Relaxed structures from a DFT study of La on Al's site in Y3Al5O12 (Ia-3d)

They can include metastable forms and reference structures, such as a clean host or a free molecule. Learned potentials proposed many of the starting structures, and made any amorphous part.

A periodic cell (Al19LaO48Y12, charge +1, net moment 1 μB), relaxed in HSE06:
80
Lattice="6.0052 6.0052 -6.0052 6.0052 6.0052 6.0052 6.0052 -6.0052 -6.0052" pbc="T T T"
O 11.767 0.992 -9.749
Al 10.517 0.075 -8.795
O 13.178 2.362 -8.584
O 9.325 1.248 -8.317
Al 11.89 2.988 -7.496
O 8.416 3.41 -7.196
O 7.784 -0.408 -6.612
O 6.808 -3.902 -6.363
O 11.374 1.748 -6.394
O 12.564 4.176 -6.39
Y 14.853 4.447 -6.121
Al 9.005 -1.517 -6.022
Y 8.973 1.493 -5.995
Al 9.107 4.484 -5.973
Al 11.987 5.999 -6.005
La 17.904 6.06 -5.909
O 6.672 1.747 -5.65
O 10.212 -0.382 -5.416
O 13.726 6.348 -5.368
O 8.04 5.64 -5.213
O 8.455 -2.632 -4.765
O 14.416 2.651 -4.795
O 9.669 3.313 -4.783
Y 6.1 -2.781 -4.517
Al 5.974 2.879 -4.498
Y 12.007 2.965 -4.5
O 12.371 0.634 -4.26
O 6.371 -0.552 -4.215
O 11.62 5.385 -4.237
O 8.657 1.205 -3.595
O 15.501 4.887 -3.607
O 9.391 7.221 -3.58
O 7.192 3.604 -3.421
O 13.251 8.399 -3.388
O 4.79 2.34 -3.319
Y 10.487 -0.071 -3.117
Y 13.537 6.005 -3.054
Y 4.495 0.026 -2.979
Al 7.515 0.01 -2.99
Al 3.022 3.015 -3.014
Al 9.036 2.982 -3
Al 10.532 6.001 -3.018
Y 7.607 5.933 -2.877
O 4.78 -2.372 -2.677
O 13.258 3.69 -2.709
O 10.847 2.409 -2.592
O 8.565 -1.311 -2.477
O 2.602 1.196 -2.42
O 9.427 4.768 -2.392
O 6.402 0.6 -1.771
O 11.669 6.621 -1.82
O 5.679 5.337 -1.729
Y 6.006 3.018 -1.5
Al 12.058 3.15 -1.534
Y 12.013 8.928 -1.53
O 9.507 8.595 -1.282
O 8.332 2.706 -1.234
O 3.611 3.369 -1.23
O 9.853 0.334 -0.871
O 4.25 -0.368 -0.65
O 7.819 6.344 -0.581
O 11.37 4.292 -0.375
Al 8.84 1.509 -0.056
Y 3.083 1.515 0.025
Y 9.045 4.495 0.024
Al 6.019 5.985 0.014
Al 12.014 6.036 -0.024
Al 9.013 7.507 0.008
O 11.179 9.903 0.33
O 5.402 1.798 0.362
O 6.625 4.217 0.398
O 10.244 6.413 0.601
O 9.62 2.548 1.158
Al 6.03 2.996 1.497
O 8.686 4.783 2.336
O 4.804 3.572 2.619
Al 3.091 2.98 2.948
Al 7.522 5.982 2.905
Al 9.008 3.008 2.992
O 6.362 5.256 3.998

A periodic cell (Al19LaO48Y12, charge -2), relaxed in HSE06:
80
Lattice="6.0052 6.0052 -6.0052 6.0052 6.0052 6.0052 6.0052 -6.0052 -6.0052" pbc="T T T"
O 11.643 0.782 -9.965
Al 10.499 0.029 -8.888
O 13.236 2.397 -8.644
O 9.331 1.226 -8.352
Al 12.012 2.99 -7.529
O 8.496 3.404 -7.199
O 7.782 -0.412 -6.624
O 6.793 -3.952 -6.385
O 11.406 1.772 -6.425
O 12.585 4.199 -6.393
Y 15.038 4.492 -6.192
Al 9 -1.517 -6.017
Al 12.002 0.004 -5.998
Y 8.986 1.498 -6.001
Al 9.142 4.488 -5.983
Al 12.031 5.991 -6.009
O 6.687 1.719 -5.64
O 10.21 -0.38 -5.444
O 13.735 6.376 -5.336
O 8.065 5.632 -5.229
O 8.408 -2.63 -4.792
O 14.427 2.637 -4.792
O 9.678 3.322 -4.785
Y 6.053 -2.94 -4.495
Y 12.026 2.975 -4.515
Al 6.019 2.8 -4.438
O 12.388 0.676 -4.295
O 6.366 -0.582 -4.215
O 11.603 5.396 -4.241
O 8.648 1.221 -3.603
O 9.386 7.226 -3.615
O 15.421 4.818 -3.527
O 7.212 3.571 -3.394
O 13.236 8.416 -3.375
O 4.815 2.291 -3.258
Al 2.997 -2.992 -2.996
Y 10.502 -0.178 -2.991
Y 4.532 0.001 -2.966
Al 7.524 0.013 -3.011
Al 9.027 2.991 -2.999
Al 10.499 6.001 -3.023
Y 13.514 6.016 -3.038
Y 7.527 6.049 -2.946
O 4.807 -2.401 -2.657
O 13.241 3.667 -2.691
O 10.829 2.484 -2.608
O 8.544 -1.284 -2.483
O 2.624 1.203 -2.442
O 9.366 4.801 -2.407
O 6.433 0.604 -1.772
O 11.636 6.573 -1.813
O 5.661 5.358 -1.743
Y 6.013 3.047 -1.486
Al 12.044 3.13 -1.524
Y 11.837 9.027 -1.521
O 9.539 8.537 -1.293
O 8.303 2.753 -1.204
O 3.609 3.356 -1.212
O 9.851 0.546 -0.861
O 4.275 -0.35 -0.656
O 7.809 6.359 -0.59
O 11.367 4.269 -0.357
Y 3.073 1.517 0.036
Al 8.811 1.574 0.002
Y 9.057 4.527 -0.006
Al 12.02 6.02 -0.021
Al 9.012 7.518 0.006
O 5.43 1.797 0.347
O 6.616 4.24 0.414
O 11.16 9.844 0.539
O 10.251 6.426 0.598
O 9.581 2.618 1.196
Al 6.024 3.002 1.506
O 8.765 4.808 2.285
O 4.725 3.529 2.525
Al 7.585 6.014 2.792
Al 2.99 2.985 2.976
Al 9.024 9.021 2.984
O 6.556 5.151 3.83
La 5.907 5.898 5.892

A periodic cell (Al19LaO48Y12, charge +2), relaxed in DD-RSH-CAM:
80
Lattice="6.0052 6.0052 -6.0052 6.0052 6.0052 6.0052 6.0052 -6.0052 -6.0052" pbc="T T T"
O 11.121 0.717 -10.379
Al 14.979 3.005 -8.975
Al 10.354 -0.02 -8.903
O 13.173 2.388 -8.712
O 9.272 1.231 -8.371
Al 12.008 3.008 -7.528
O 8.427 3.499 -7.16
O 7.743 -0.399 -6.632
O 11.395 1.788 -6.462
O 12.625 4.183 -6.364
O 6.816 -3.866 -6.28
Al 8.948 -1.517 -6.067
Al 12.023 0.049 -6.147
Y 8.941 1.523 -6.06
Al 12.042 5.986 -6.02
Y 14.977 4.433 -5.896
Al 9.238 4.479 -5.931
O 6.632 1.738 -5.674
O 10.203 -0.365 -5.604
O 16.268 6.499 -5.499
O 13.763 6.333 -5.389
O 8.175 5.631 -5.134
O 14.42 2.605 -4.784
O 9.712 3.268 -4.764
O 8.456 -2.518 -4.714
Y 6.036 -2.777 -4.491
Al 5.986 2.875 -4.497
Y 12 2.947 -4.518
O 12.363 0.665 -4.417
O 6.381 -0.558 -4.173
O 11.606 5.407 -4.237
O 8.677 1.162 -3.641
O 15.328 4.747 -3.528
O 9.39 7.236 -3.513
Y 10.479 -0.201 -3.435
O 7.228 3.507 -3.382
O 13.217 8.447 -3.371
O 4.775 2.353 -3.321
Al 2.98 -2.906 -2.963
Y 4.491 0.033 -2.953
Al 9.056 2.898 -2.973
Al 10.502 5.971 -3.015
Y 13.45 5.968 -3
Al 7.537 0.017 -2.948
Y 7.616 5.94 -2.932
O 13.187 3.634 -2.686
O 4.786 -2.356 -2.608
O 10.848 2.279 -2.525
O 2.503 1.165 -2.419
O 9.392 4.734 -2.418
O 8.725 -1.135 -2.293
O 5.677 5.47 -1.924
O 6.404 0.618 -1.77
O 11.618 6.583 -1.812
Y 11.865 8.835 -1.57
Y 6.03 2.969 -1.52
Al 12.028 3.107 -1.497
O 8.457 2.565 -1.156
O 3.593 3.322 -1.196
O 9.533 8.646 -1.227
O 7.828 6.366 -0.661
O 4.294 -0.323 -0.616
O 11.358 4.289 -0.378
Y 9.062 4.536 -0.016
Al 11.997 6.021 0.005
Al 9.007 7.505 -0.013
Y 3.228 1.579 0.199
Al 8.841 1.623 0.263
O 6.572 4.251 0.314
O 11.292 9.977 0.333
O 5.481 1.806 0.371
O 10.234 6.42 0.58
O 9.546 2.791 1.293
Al 6.035 3.049 1.486
O 8.711 4.852 2.312
O 4.716 3.504 2.547
Al 7.511 6.011 2.711
Al 8.964 8.958 3.044
O 6.303 5.138 3.631
La 6.348 5.936 5.651

A periodic cell (Al19LaO48Y12, charge +1, net moment 1 μB), relaxed in DD-RSH-CAM:
80
Lattice="6.0052 6.0052 -6.0052 6.0052 6.0052 6.0052 6.0052 -6.0052 -6.0052" pbc="T T T"
O 11.783 0.98 -9.735
Al 10.531 0.096 -8.811
O 13.164 2.388 -8.533
O 9.326 1.252 -8.325
Al 11.836 3.004 -7.47
O 8.43 3.404 -7.188
O 7.786 -0.412 -6.593
O 6.797 -3.892 -6.364
O 11.367 1.752 -6.381
O 12.55 4.171 -6.386
Y 14.853 4.452 -6.137
Al 9.007 -1.52 -6.019
Y 8.969 1.483 -5.989
Al 9.11 4.481 -5.967
Al 11.986 6.003 -6.004
La 17.892 6.054 -5.897
O 6.662 1.74 -5.645
O 10.209 -0.387 -5.414
O 13.723 6.349 -5.385
O 8.053 5.64 -5.223
O 8.473 -2.641 -4.759
O 14.432 2.659 -4.805
O 9.66 3.309 -4.781
Y 6.091 -2.791 -4.521
Al 5.967 2.87 -4.495
Y 12.009 2.963 -4.486
O 12.371 0.623 -4.266
O 6.366 -0.559 -4.212
O 11.621 5.404 -4.236
O 8.656 1.202 -3.58
O 15.5 4.893 -3.581
O 9.391 7.227 -3.558
O 7.183 3.594 -3.421
O 13.256 8.409 -3.389
O 4.787 2.344 -3.317
Y 10.491 -0.063 -3.113
Y 13.544 6 -3.059
Y 4.495 0.03 -2.979
Al 7.512 0.002 -2.996
Al 3.023 3.015 -3.014
Al 9.036 2.983 -2.999
Al 10.535 6.004 -3.013
Y 7.601 5.921 -2.879
O 4.77 -2.383 -2.681
O 13.258 3.68 -2.71
O 10.85 2.43 -2.592
O 8.574 -1.315 -2.504
O 2.601 1.191 -2.44
O 9.426 4.772 -2.407
O 6.402 0.577 -1.776
O 11.677 6.616 -1.82
O 5.671 5.349 -1.722
Y 5.997 3.026 -1.508
Al 12.062 3.156 -1.535
Y 12.037 8.93 -1.525
O 9.473 8.598 -1.292
O 8.334 2.708 -1.238
O 3.593 3.361 -1.223
O 9.845 0.336 -0.864
O 4.253 -0.372 -0.637
O 7.814 6.348 -0.576
O 11.384 4.291 -0.37
Al 8.834 1.511 -0.066
Y 3.086 1.514 0.024
Y 9.045 4.5 0.017
Al 6.015 5.98 0.013
Al 12.014 6.034 -0.025
Al 9.011 7.507 0.002
O 11.195 9.886 0.324
O 5.415 1.801 0.356
O 6.618 4.215 0.392
O 10.242 6.414 0.582
O 9.594 2.558 1.146
Al 6.047 2.992 1.488
O 8.688 4.785 2.34
O 4.836 3.561 2.619
Al 3.152 2.993 2.931
Al 7.522 5.979 2.897
Al 9.005 3.006 2.986
O 6.365 5.265 3.987

A periodic cell (Al19LaO48Y12), relaxed in DD-RSH-CAM:
80
Lattice="6.0052 6.0052 -6.0052 6.0052 6.0052 6.0052 6.0052 -6.0052 -6.0052" pbc="T T T"
O 11.658 0.811 -9.897
Al 10.496 0.038 -8.861
O 13.255 2.458 -8.615
O 9.313 1.224 -8.341
Al 11.999 2.991 -7.517
O 8.45 3.42 -7.182
O 7.778 -0.404 -6.601
O 6.816 -3.891 -6.362
O 11.418 1.772 -6.411
O 12.587 4.195 -6.368
Y 14.892 4.468 -6.085
Al 8.998 -1.51 -6.02
Al 6.006 0 -6.007
Y 8.97 1.506 -6.017
Al 9.156 4.49 -5.969
O 6.649 1.727 -5.653
O 10.201 -0.361 -5.432
O 13.738 6.359 -5.365
O 8.12 5.651 -5.196
O 8.465 -2.607 -4.764
O 14.422 2.645 -4.794
O 9.678 3.307 -4.784
Y 6.084 -2.881 -4.471
Al 5.969 2.855 -4.491
Y 12.002 2.965 -4.5
O 12.365 0.642 -4.28
O 6.368 -0.575 -4.197
O 11.607 5.412 -4.235
O 8.651 1.213 -3.597
O 15.433 4.829 -3.562
O 9.404 7.249 -3.549
O 7.183 3.561 -3.422
O 13.224 8.415 -3.363
O 4.784 2.334 -3.308
Y 10.475 -0.077 -3.126
Al 3.004 -3.002 -3.005
Y 4.499 0.01 -2.966
Al 7.517 0.013 -2.993
Al 3.004 3.003 -3.004
Al 9.009 3.003 -3.005
Al 10.501 5.993 -3.016
Y 13.518 5.995 -3.043
Y 7.544 6.084 -2.882
O 13.235 3.672 -2.7
O 4.794 -2.41 -2.647
O 10.836 2.444 -2.587
O 8.615 -1.243 -2.459
O 2.586 1.176 -2.447
O 9.367 4.793 -2.411
O 6.411 0.593 -1.774
O 11.65 6.58 -1.812
O 5.654 5.364 -1.728
Y 6.018 3.042 -1.509
Al 12.05 3.15 -1.518
Y 11.935 8.886 -1.539
O 8.341 2.699 -1.225
O 3.597 3.36 -1.214
O 9.554 8.613 -1.245
O 9.899 0.354 -0.812
O 4.28 -0.354 -0.644
O 7.817 6.366 -0.577
O 11.37 4.279 -0.355
La 0.004 0.002 -0.001
Al 6.006 0 -0.002
Al 8.862 1.516 -0.04
Y 9.049 4.5 0.009
Al 6.007 6.006 -0.001
Al 9.021 7.516 0.011
Y 3.124 1.535 0.077
O 5.431 1.811 0.358
O 6.6 4.234 0.402
O 11.202 9.896 0.353
O 10.24 6.41 0.593
O 9.567 2.586 1.174
Al 6.019 3.014 1.508
O 8.704 4.782 2.332
O 4.764 3.548 2.606
Al 7.522 5.968 2.854
Al 3.004 3.003 3.001
O 6.36 5.196 3.89

A periodic cell (Al19LaO48Y12, charge -1, net moment 1 μB), relaxed in DD-RSH-CAM:
80
Lattice="6.0052 6.0052 -6.0052 6.0052 6.0052 6.0052 6.0052 -6.0052 -6.0052" pbc="T T T"
O 11.653 0.784 -9.929
Al 10.499 0.032 -8.87
O 13.244 2.428 -8.634
O 9.323 1.222 -8.352
Al 12.007 2.988 -7.524
O 8.493 3.412 -7.192
O 7.782 -0.41 -6.607
O 6.797 -3.919 -6.375
O 11.421 1.77 -6.419
O 12.585 4.192 -6.383
Y 14.974 4.473 -6.17
Al 9 -1.514 -6.02
Al 12.005 0 -5.999
Y 8.978 1.5 -6.01
Al 9.157 4.487 -5.977
Al 12.028 5.993 -6.01
O 6.663 1.723 -5.651
O 10.204 -0.374 -5.441
O 13.741 6.363 -5.358
O 8.098 5.64 -5.225
O 8.44 -2.624 -4.782
O 14.439 2.649 -4.801
O 9.675 3.312 -4.787
Y 6.075 -2.904 -4.482
Al 6.001 2.82 -4.458
Y 12.017 2.966 -4.509
O 12.375 0.651 -4.287
O 6.366 -0.57 -4.207
O 11.607 5.409 -4.24
O 8.661 1.209 -3.589
O 9.393 7.232 -3.582
O 15.429 4.823 -3.527
O 7.204 3.551 -3.402
O 13.226 8.426 -3.36
O 4.807 2.316 -3.278
Y 10.486 -0.159 -3.052
Al 3.001 -2.996 -2.996
Y 4.522 0.007 -2.964
Al 7.519 0.015 -3.007
Al 3.016 3.013 -3.016
Al 9.025 2.994 -3
Al 10.503 5.995 -3.021
Y 13.518 6.004 -3.044
Y 7.539 6.068 -2.907
O 4.807 -2.413 -2.656
O 13.239 3.663 -2.698
O 10.835 2.481 -2.598
O 8.568 -1.269 -2.486
O 2.614 1.192 -2.459
O 9.366 4.8 -2.417
O 6.426 0.59 -1.774
O 11.644 6.573 -1.817
O 5.661 5.367 -1.733
Y 6.019 3.045 -1.494
Al 12.049 3.145 -1.523
Y 11.857 8.963 -1.536
O 9.536 8.561 -1.274
O 8.328 2.73 -1.209
O 3.599 3.354 -1.209
O 9.87 0.464 -0.825
O 4.283 -0.352 -0.643
O 7.815 6.358 -0.574
O 11.378 4.276 -0.356
Al 8.832 1.551 -0.015
Y 9.057 4.515 0.003
Al 12.017 6.015 -0.016
Al 9.014 7.513 0.011
Y 3.109 1.527 0.059
O 5.442 1.803 0.349
O 6.602 4.235 0.41
O 11.197 9.864 0.46
O 10.247 6.419 0.586
O 9.563 2.607 1.188
Al 6.027 3.002 1.503
O 8.743 4.8 2.312
O 4.742 3.524 2.552
Al 7.563 5.995 2.815
Al 2.992 2.985 2.981
O 6.476 5.185 3.855
La 5.958 5.951 5.946

A periodic cell (Al19LaO48Y12, charge -2), relaxed in DD-RSH-CAM:
80
Lattice="6.0052 6.0052 -6.0052 6.0052 6.0052 6.0052 6.0052 -6.0052 -6.0052" pbc="T T T"
O 11.542 0.798 -9.899
Al 10.464 0.012 -8.829
O 13.265 2.453 -8.576
O 9.291 1.21 -8.326
Al 12 3.001 -7.517
O 8.498 3.397 -7.201
O 7.778 -0.414 -6.601
O 6.804 -3.891 -6.477
O 11.419 1.771 -6.422
O 12.571 4.202 -6.371
Y 14.993 4.483 -6.148
Al 9.007 -1.51 -6.02
Al 6.007 0 -6.007
Y 8.967 1.49 -6.004
Al 9.19 4.459 -5.995
O 6.656 1.725 -5.652
O 10.208 -0.364 -5.448
O 13.737 6.361 -5.358
O 8.119 5.535 -5.208
O 8.459 -2.569 -4.755
O 14.433 2.652 -4.802
O 9.693 3.286 -4.797
Y 6.146 -2.981 -4.482
Al 5.995 2.822 -4.459
Y 12.014 2.96 -4.521
O 12.367 0.649 -4.283
O 6.37 -0.559 -4.204
O 11.598 5.413 -4.235
O 8.658 1.205 -3.587
O 9.442 7.258 -3.555
O 15.409 4.811 -3.515
O 7.201 3.515 -3.398
O 13.216 8.427 -3.354
O 4.797 2.318 -3.286
Al 3.004 -3.002 -3.004
Y 10.487 -0.14 -3.026
Y 4.517 -0.003 -2.961
Al 7.517 0.013 -3.003
Al 3.004 3.003 -3.004
Al 9.009 3.003 -3.004
Al 10.502 5.993 -3.006
Y 13.504 6.009 -3.047
Y 7.529 6.145 -2.984
O 4.802 -2.421 -2.653
O 13.22 3.686 -2.723
O 10.818 2.492 -2.612
O 8.576 -1.252 -2.454
O 2.609 1.195 -2.494
O 9.36 4.801 -2.421
O 6.422 0.593 -1.773
O 11.649 6.565 -1.805
O 5.651 5.356 -1.726
Y 6.004 3.045 -1.492
Al 12.023 3.184 -1.549
Y 11.872 8.988 -1.525
O 9.559 8.574 -1.254
O 8.325 2.72 -1.212
O 3.585 3.353 -1.206
O 9.899 0.471 -0.801
O 4.282 -0.354 -0.651
O 7.811 6.368 -0.561
O 11.363 4.281 -0.357
La 0.001 -0.001 -0.001
Al 6.007 0 -0.002
Al 8.829 1.548 -0.013
Y 9.051 4.514 -0.004
Al 6.007 6.005 -0.002
Al 9.01 7.516 0.011
Y 3.025 1.522 0.139
O 5.448 1.804 0.362
O 6.599 4.234 0.413
O 11.213 9.897 0.469
O 10.24 6.42 0.591
O 9.521 2.609 1.193
Al 6.019 3.004 1.509
O 8.728 4.796 2.318
O 4.754 3.553 2.568
Al 7.554 5.994 2.82
Al 3.004 3.003 3.001
O 6.476 5.208 3.89

A periodic cell (Al19LaO48Y12, charge +1, net moment 1 μB), relaxed in DD-RSH-CAM:
80
Lattice="6.0052 6.0052 -6.0052 6.0052 6.0052 6.0052 6.0052 -6.0052 -6.0052" pbc="T T T"
O 11.655 0.741 -9.993
Al 9.013 2.999 -8.997
Al 10.497 0.027 -8.906
Al 14.886 3.017 -8.946
O 13.195 2.45 -8.629
O 9.329 1.221 -8.351
Al 11.976 3.013 -7.502
O 8.422 3.453 -7.159
O 7.777 -0.409 -6.59
O 11.403 1.792 -6.405
O 12.606 4.204 -6.368
O 6.822 -3.885 -6.333
Al 9.008 -1.502 -6.012
Al 6.004 -0.028 -5.985
Al 12.003 0.027 -6.024
Y 8.972 1.51 -6.031
Y 14.931 4.493 -6.034
Al 9.185 4.495 -5.947
O 6.636 1.712 -5.635
O 10.203 -0.341 -5.432
O 13.765 6.378 -5.371
O 8.174 5.67 -5.149
O 14.425 2.644 -4.785
O 9.681 3.299 -4.772
O 8.542 -2.594 -4.721
Y 5.988 -2.926 -4.481
Al 5.957 2.85 -4.475
Y 12.015 2.981 -4.506
O 12.347 0.658 -4.288
O 6.344 -0.608 -4.189
O 11.617 5.426 -4.234
O 8.591 1.235 -3.603
O 15.417 4.813 -3.568
O 9.446 7.317 -3.51
O 7.167 3.577 -3.416
O 4.762 2.325 -3.298
O 13.245 8.392 -3.329
Y 10.42 0.092 -3.131
Al 7.486 0.001 -2.995
Al 8.982 3.023 -3.009
Al 14.995 2.989 -2.994
Al 10.505 6 -3.016
Y 13.523 5.976 -3.029
Y 4.473 0.002 -2.95
Y 7.529 6.077 -2.894
O 13.229 3.658 -2.692
O 4.764 -2.406 -2.623
O 10.834 2.414 -2.587
O 8.634 -1.218 -2.452
O 2.518 1.112 -2.426
O 9.36 4.803 -2.429
O 6.397 0.601 -1.775
O 11.65 6.559 -1.799
O 5.649 5.382 -1.745
Y 6.01 3.043 -1.516
Al 12.05 3.134 -1.511
Y 11.928 8.787 -1.483
O 8.357 2.696 -1.227
O 3.588 3.347 -1.206
O 9.548 8.647 -1.248
O 9.966 0.366 -0.787
O 4.297 -0.342 -0.626
O 7.812 6.391 -0.591
O 11.357 4.265 -0.362
La 0.119 -0.047 -0.104
Al 6.033 0.002 -0.006
Al 8.909 1.524 -0.042
Y 9.049 4.517 -0.018
Al 9.013 7.527 0.011
Y 3.166 1.555 0.123
O 5.469 1.831 0.375
O 6.647 4.256 0.378
O 11.221 9.899 0.355
O 10.232 6.416 0.585
O 9.587 2.6 1.181
Al 6.174 3.002 1.461
O 8.69 4.756 2.317
O 4.845 3.598 2.532
Al 7.487 5.913 2.798
O 6.237 5.022 3.729

A periodic cell (Al19LaO48Y12, charge +2, net moment 2 μB), relaxed in DD-RSH-CAM:
80
Lattice="6.0052 6.0052 -6.0052 6.0052 6.0052 6.0052 6.0052 -6.0052 -6.0052" pbc="T T T"
O 11.673 0.816 -9.89
Al 10.498 0.049 -8.842
O 13.312 2.5 -8.584
O 9.313 1.232 -8.335
Al 12.004 3.002 -7.512
O 8.39 3.444 -7.175
O 7.796 -0.4 -6.615
O 6.745 -4.013 -6.366
O 11.431 1.785 -6.398
O 12.578 4.217 -6.373
Y 14.806 4.527 -6.082
Al 9.023 -1.489 -6.046
Al 6.036 -0.043 -5.995
Al 12.002 0.005 -5.99
Y 8.988 1.508 -6.016
Al 9.147 4.504 -5.959
La 5.989 5.88 -5.879
O 6.662 1.694 -5.643
O 10.201 -0.343 -5.411
O 13.738 6.378 -5.385
O 8.136 5.697 -5.179
O 8.488 -2.609 -4.809
O 14.399 2.67 -4.778
O 9.661 3.316 -4.786
Y 6.054 -2.902 -4.486
Al 5.907 2.791 -4.51
Y 11.977 3.007 -4.501
O 6.38 -0.614 -4.191
O 12.344 0.639 -4.247
O 11.608 5.423 -4.239
O 8.607 1.24 -3.598
O 15.461 4.843 -3.597
O 7.111 3.592 -3.491
O 9.463 7.343 -3.457
O 13.252 8.391 -3.405
O 4.744 2.306 -3.312
Al 9.008 -2.903 -3.108
Y 10.416 0.105 -3.097
Al 7.5 0.013 -2.996
Al 8.963 3.042 -3.031
Al 15.005 3.01 -3.002
Al 10.514 6.003 -3.012
Y 13.531 5.963 -3.043
Y 4.514 -0.026 -2.949
Y 7.567 6.154 -2.826
O 13.229 3.65 -2.686
O 4.791 -2.433 -2.646
O 10.809 2.428 -2.603
O 8.65 -1.22 -2.459
O 2.559 1.144 -2.432
O 9.347 4.818 -2.432
O 6.404 0.598 -1.776
O 11.674 6.548 -1.802
O 5.666 5.394 -1.715
Y 12.088 8.753 -1.551
Y 6.006 3.062 -1.53
Al 12.04 3.093 -1.517
O 8.336 2.709 -1.251
O 3.595 3.377 -1.245
O 9.625 8.536 -1.186
O 9.947 0.366 -0.781
O 4.271 -0.35 -0.645
O 7.837 6.394 -0.533
O 11.393 4.247 -0.359
Al 8.872 1.535 -0.056
Al 5.987 0.033 -0.001
Y 3.107 1.541 0.01
Y 9.063 4.49 -0.018
Al 9.022 7.471 0.157
O 11.047 9.733 0.222
O 5.407 1.841 0.361
O 6.619 4.251 0.388
O 10.264 6.378 0.636
O 9.592 2.589 1.16
Al 6.053 3.033 1.486
O 8.7 4.763 2.321
O 4.876 3.659 2.676
Al 7.553 5.97 2.785
Al 9.028 2.985 2.969
O 6.337 5.082 3.852

A periodic cell (Al19LaO48Y12, charge -2), relaxed in DD-RSH-CAM:
80
Lattice="6.0052 6.0052 -6.0052 6.0052 6.0052 6.0052 6.0052 -6.0052 -6.0052" pbc="T T T"
O 11.643 0.769 -9.952
Al 10.5 0.029 -8.877
O 13.234 2.412 -8.647
O 9.328 1.223 -8.36
Al 12.01 2.989 -7.53
O 8.529 3.404 -7.199
O 7.781 -0.413 -6.608
O 6.78 -3.94 -6.387
O 11.422 1.771 -6.426
O 12.569 4.194 -6.392
Y 15.043 4.489 -6.208
Al 8.999 -1.517 -6.019
Al 12.001 0.002 -5.995
Y 8.98 1.496 -6.003
Al 9.152 4.489 -5.983
Al 12.033 5.99 -6.01
O 6.675 1.716 -5.641
O 10.204 -0.379 -5.459
O 13.733 6.376 -5.347
O 8.077 5.631 -5.243
O 8.422 -2.633 -4.794
O 14.443 2.644 -4.797
O 9.669 3.317 -4.79
Y 6.061 -2.932 -4.497
Y 12.025 2.97 -4.512
Al 6.016 2.793 -4.436
O 12.388 0.665 -4.297
O 6.362 -0.569 -4.21
O 11.601 5.411 -4.242
O 8.654 1.216 -3.587
O 9.382 7.224 -3.602
O 15.421 4.817 -3.494
O 7.211 3.549 -3.391
O 13.231 8.431 -3.369
O 4.819 2.296 -3.254
Al 2.997 -2.993 -2.997
Y 10.501 -0.194 -2.985
Y 4.53 0.004 -2.962
Al 7.524 0.014 -3.013
Al 9.027 2.992 -3
Al 10.498 5.999 -3.023
Y 13.513 6.013 -3.043
Y 7.531 6.057 -2.938
O 4.813 -2.414 -2.665
O 13.238 3.659 -2.695
O 10.828 2.517 -2.607
O 8.544 -1.283 -2.499
O 2.626 1.201 -2.464
O 9.359 4.807 -2.42
O 6.434 0.586 -1.773
O 11.637 6.559 -1.819
O 5.666 5.369 -1.739
Y 6.015 3.052 -1.485
Al 12.045 3.141 -1.524
Y 11.82 9.033 -1.524
O 9.523 8.539 -1.291
O 8.307 2.756 -1.199
O 3.597 3.348 -1.205
O 9.841 0.546 -0.849
O 4.279 -0.346 -0.645
O 7.814 6.357 -0.577
O 11.378 4.274 -0.353
Y 3.079 1.519 0.045
Al 8.805 1.575 -0.002
Y 9.063 4.527 -0.003
Al 12.018 6.022 -0.023
Al 9.011 7.519 0.007
O 5.442 1.802 0.345
O 6.598 4.239 0.416
O 11.175 9.835 0.539
O 10.25 6.429 0.58
O 9.559 2.62 1.193
Al 6.025 3 1.506
O 8.768 4.813 2.289
O 4.726 3.513 2.526
Al 7.587 6.011 2.786
Al 2.988 2.983 2.974
Al 9.023 9.021 2.984
O 6.557 5.164 3.822
La 5.903 5.896 5.886

A periodic cell (Al19LaO48Y12, charge +2, net moment 2 μB), relaxed in HSE06:
80
Lattice="6.0052 6.0052 -6.0052 6.0052 6.0052 6.0052 6.0052 -6.0052 -6.0052" pbc="T T T"
O 11.672 0.795 -9.944
Al 10.501 0.042 -8.874
O 13.279 2.475 -8.584
O 9.322 1.232 -8.333
Al 11.988 3.008 -7.505
O 8.373 3.455 -7.164
O 7.796 -0.402 -6.619
O 6.77 -4.005 -6.363
O 11.402 1.787 -6.398
O 12.59 4.224 -6.375
Y 14.824 4.536 -6.061
Al 9.023 -1.491 -6.027
Al 6.032 -0.047 -5.994
Al 12.007 0.02 -5.992
Y 8.995 1.505 -6.019
La 6.052 5.865 -5.974
Al 9.157 4.507 -5.95
O 6.665 1.703 -5.647
O 10.213 -0.35 -5.392
O 13.746 6.394 -5.373
O 8.17 5.71 -5.127
O 8.48 -2.611 -4.781
O 14.387 2.67 -4.779
O 9.675 3.314 -4.779
Y 6.021 -2.926 -4.49
Al 5.916 2.782 -4.495
Y 11.992 3 -4.506
O 12.355 0.671 -4.253
O 6.374 -0.629 -4.195
O 11.609 5.416 -4.242
O 8.59 1.251 -3.616
O 15.452 4.83 -3.616
O 7.112 3.619 -3.491
O 9.482 7.361 -3.446
O 13.265 8.367 -3.394
O 4.737 2.296 -3.306
Y 10.43 0.128 -3.092
Al 8.95 -2.919 -3.043
Y 4.496 -0.025 -2.955
Al 7.495 0.012 -2.998
Al 8.964 3.041 -3.029
Al 14.995 3.003 -3
Al 10.52 5.998 -3.004
Y 13.533 5.963 -3.036
Y 7.546 6.131 -2.845
O 13.228 3.659 -2.682
O 4.778 -2.413 -2.637
O 10.805 2.414 -2.602
O 8.654 -1.214 -2.439
O 2.538 1.133 -2.395
O 9.347 4.814 -2.421
O 6.402 0.618 -1.778
O 11.679 6.55 -1.794
O 5.662 5.386 -1.726
Y 12.083 8.767 -1.552
Y 6.004 3.06 -1.531
Al 12.037 3.09 -1.517
O 8.331 2.71 -1.248
O 3.607 3.381 -1.24
O 9.678 8.588 -1.178
O 9.971 0.369 -0.779
O 4.273 -0.346 -0.653
O 7.831 6.408 -0.561
O 11.375 4.242 -0.363
Al 5.997 0.03 -0.007
Al 8.897 1.54 -0.05
Y 3.114 1.551 0.005
Y 9.054 4.51 -0.012
Al 9.029 7.499 0.116
O 11.031 9.748 0.247
O 5.411 1.837 0.357
O 6.65 4.26 0.383
O 10.262 6.39 0.638
O 9.613 2.602 1.168
Al 6.116 3.009 1.458
O 8.688 4.758 2.323
O 4.859 3.595 2.614
Al 7.503 5.932 2.834
Al 9.029 2.992 2.978
O 6.247 5.038 3.801
